Tetragonal FeRh3Ni3 from first principles

This crystal was derived from RuCo3Ni3 (I4mm; itself made from Co by substitution) by replacing Ru by Fe, then replacing Co by Rh.

How was it computed?
PBEsol: plane-wave DFT (VASP), gave the structure
PET-OMat-S: machine-learned potential, relaxed for itself
SCAN+rVV10: meta-GGA DFT (VASP), at the PBEsol geometry

Computing times, on virtual CPUs of a shared AMD EPYC server
Method | k-points | One run
PBEsol (VASP) | 14×14×14 | not given
SCAN+rVV10 (VASP) | 14×14×14 | not given
r2SCAN (our DFT code) | 14×14×14 | 4.7 min on 2 CPUs
HSE06 (our DFT code) | 11×11×11 | 4.3 min on 16 CPUs
PET-OMat-S | n/a | under 1 s on 1 CPU
One run is the wall time to compute the 7-atom cell from scratch, at fixed geometry with those k-points, plus any analysis of its bands, orbitals and charges, which differs between methods.

SCAN+rVV10 is the meta-GGA SCAN with nonlocal correlation for dispersion forces. The spins were started parallel, and another order may lie lower.

Where are the atoms?
data_FeRh3Ni3
_symmetry_space_group_name_H-M 'I4mm'
_symmetry_Int_Tables_number 107
_cell_length_a 2.609
_cell_length_b 2.609
_cell_length_c 24.585
_cell_angle_alpha 90
_cell_angle_beta 90
_cell_angle_gamma 90
loop_
_atom_site_label
_atom_site_fract_x
_atom_site_fract_y
_atom_site_fract_z
Rh1 0 0 0.9965
Rh2 0 0 0.1402
Rh3 0 0 0.7187
Ni1 0 0 0.5682
Ni2 0 0 0.8588
Ni3 0 0 0.425
Fe1 0 0 0.2926

What does the calculation predict?
Method | Formation energy (eV/atom) | Spin moment per atom (μB) | Volume per atom (Å³) | Bulk modulus (GPa)
PBEsol | 0.040 | 0.60 | 11.96 | n/a
PET-OMat-S | 0.031 | n/a | 12.45 | 197
SCAN+rVV10 | n/a | 0.89 | n/a | n/a

It has no band gap in PBEsol, and the states at the Fermi level are mainly Rh d and Ni d. r2SCAN in our DFT code disagrees on the spin moment per atom, giving 1.13 μB. The hybrid HISS in our DFT code has no result, as its relaxation didn't settle in 14 steps.

What is known of its stability?
At 0 K, r2SCAN in our DFT code finds no imaginary vibration at the zone centre. In PBEsol it is unstable against its elements.